Orthorhombic Al2BiSbO8 from first principles

The starting structure is a calculated one from the Alexandria database (agm004904167).

Method
We optimised the atoms and lattice with plane-wave HSE06 in our DFT code, keeping the symmetry. We then ran RPA@r2SCAN (VASP) on the result. For comparison we relaxed it with r2SCAN (our DFT code).

Computing times, on virtual CPUs of a shared AMD EPYC server
Method | k-points | One run
HSE06 (our DFT code) | 6×6×4 | 74 s on 2 CPUs
r2SCAN (our DFT code) | 6×6×4 | 35 s on 1 CPU
MGGAC (VASP) | 6×6×4 | not given
r2SCAN+rVV10 (VASP) | 6×6×4 | not given
MN12-SX (VASP) | 3×3×2 | not given
RPA@r2SCAN (VASP) | n/a | not given
One run is the wall time to compute the 12-atom cell from scratch, at fixed geometry with those k-points, plus any analysis of its bands, orbitals and charges, which differs between methods. The RPA's time for a cell covers about twenty starts of its program, on the primitive cell and several k-meshes, which count as one run.

Spin-orbit coupling is left out of the properties listed below, though the crystal holds Bi and Sb. The RPA's numerical error is about 5 meV per atom in a crystal with a clear gap and 15 in one without, or at times three times that, so it doesn't resolve smaller differences.

Structure
The crystal is orthorhombic, Cmmm (No. 65), with a = 6.356 Å, b = 6.483 Å, c = 6.158 Å. Its sites are O 4g (0.319, 0, 0), 4h (0.309, 0, 1/2), 8n (0, 0.205, 0.261); Al 4l (0, 1/2, 0.257); Sb 2d (0, 0, 1/2); Bi 2a (0, 0, 0). Al has 6 O at 1.91 to 1.96 Å; Bi has 6 O at 2.03 to 2.09 Å; Sb has 6 O at 1.96 to 1.98 Å.

Properties
Property | HSE06 | r2SCAN | RPA@r2SCAN
Band gap (eV) | 2.41 | 1.11 | n/a
Formation energy (eV/atom) | −1.892 | −2.070 | −2.109
Volume per atom (Å³) | 10.57 | 10.66 | n/a
Harmonic-mean electron mass (m_e) | n/a | 0.247 | n/a
Harmonic-mean hole mass (m_e) | n/a | 1.35 | n/a

In HSE06 the gap is direct. Local-orbital PBEsol in the program CP2K disagrees on the band gap, giving 0.00 eV. PBEsol in the program VASP disagrees on the band gap, giving 0.40 eV. The cohesive energies that follow leave out zero-point motion and spin-orbit coupling. Auxiliary-field quantum Monte Carlo (AFQMC, in our DFT code with VASP) gives a cohesive energy of 4.94 ± 0.08 eV/atom at the HSE06 geometry, while PBEsol gives 5.32, r2SCAN gives 4.94, Hartree-Fock gives 2.68 and the RPA on Hartree-Fock's orbitals gives 4.43.

Stability
At 0 K, HSE06 finds no imaginary vibration at the zone centre.